Relaxed structures: HfGe2

One point defect at a time was put into HfGe2: Ge vacancy (8-fold site); Hf vacancy; B interstitial. The perfect cell has 30 atoms. Its lattice was held, and the atoms relaxed.

A neutral B interstitial in HfGe2 (Cmcm), 30-atom cell, relaxed in PBEsol (GPAW):
31
Lattice="-3.7842 0 -7.5205 7.5684 0 -3.7602 -1.8921 -7.3652 -3.7602" pbc="T T T"
Hf 1.892 -5.886 -14.04
Ge 1.895 -3.692 -12.197
Ge 0.002 -6.484 -12.13
Hf -1.908 -5.845 -10.296
Hf 1.895 -5.78 -10.272
Ge 0 -3.685 -10.292
Ge 3.784 -3.674 -10.28
B 3.784 -1.576 -10.28
Ge 1.863 -0.926 -10.288
Ge -3.782 -6.426 -8.403
Ge 0 -6.373 -8.4
Ge 3.782 -6.426 -8.397
Ge -1.874 -3.684 -8.446
Ge 1.874 -3.684 -8.354
Hf 0 -1.551 -8.4
Hf 3.73 -1.54 -8.092
Hf -1.895 -5.78 -6.528
Hf 1.908 -5.845 -6.504
Ge 3.792 -3.761 -6.476
Ge 0 -3.685 -6.508
Ge -1.863 -0.926 -6.512
Ge 5.676 -0.794 -6.52
Ge 1.789 -0.86 -6.437
Ge -0.002 -6.484 -4.67
Hf 3.808 -1.552 -4.69
Ge -1.895 -3.692 -4.602
Ge 1.892 -3.694 -4.64
Hf -0.024 -1.552 -4.589
Ge -0.008 -3.761 -2.803
Ge 1.995 -0.86 -2.842
Hf 0.054 -1.54 -1.187
